Crystal record: Sb3GaS4Te2 (Cm)

This crystal was derived from Sb3GaSe4Te2 (Cm; itself made from Sb2Se2Te by substitution) by replacing Se by S.

How was it computed?
r2SCAN+D3(BJ): meta-GGA DFT (VASP), gave the structure
HSE06: hybrid DFT (VASP), at the r2SCAN+D3(BJ) geometry
rev-vdW-DF2: plane-wave DFT (VASP), relaxed for itself

Computing times, on virtual CPUs of a shared Intel Xeon server
Method | k-points | One run
r2SCAN+D3(BJ) (VASP) | 7×4×7 | not given
r2SCAN+D3(BJ) (GPAW) | 7×4×7 | 16 min on 8 CPUs
rev-vdW-DF2 (VASP) | 7×4×7 | not given
r2SCAN+D4 (VASP) | 7×4×7 | not given
HSE06 (VASP) | 4×2×4 | not given
One run is the wall time to compute the 10-atom cell from scratch, at fixed geometry with those k-points, plus any analysis of its bands, orbitals and charges, which differs between methods.

Spin-orbit coupling is left out of the properties listed below, though the crystal holds Te. The formation energy's elemental references include the S8 molecule.

Where are the atoms?
data_Sb3GaS4Te2
_symmetry_space_group_name_H-M 'Cm'
_symmetry_Int_Tables_number 8
_cell_length_a 18.134
_cell_length_b 3.913
_cell_length_c 7.382
_cell_angle_alpha 90
_cell_angle_beta 94.95
_cell_angle_gamma 90
loop_
_atom_site_label
_atom_site_fract_x
_atom_site_fract_y
_atom_site_fract_z
Ga1 0.5908 0 0.2123
S1 0.0134 0 0.0617
S2 0.3429 0 0.0782
S3 0.5046 0 0.4429
S4 0.8451 0 0.6611
Sb1 0.9156 0 0.2822
Sb2 0.4166 0 0.8105
Sb3 0.0965 0 0.6892
Te1 0.1828 0 0.3831
Te2 0.6791 0 0.9079

Ga has 3 S at 2.41 to 2.60 and 3 Te at 2.80 to 2.87 Å.

What does the calculation predict?
Property | r2SCAN+D3(BJ) | HSE06 | rev-vdW-DF2
Band gap (eV) | 0.81 | 1.12 | 0.47
Formation energy (eV/atom) | −0.310 | n/a | −0.305
Volume per atom (Å³) | 26.09 | n/a | 25.98
Harmonic-mean electron mass (m_e) | 0.348 | n/a | 0.269
Harmonic-mean hole mass (m_e) | 0.76 | n/a | n/a

In r2SCAN+D3(BJ) the gap is indirect; the valence edge is mainly S p.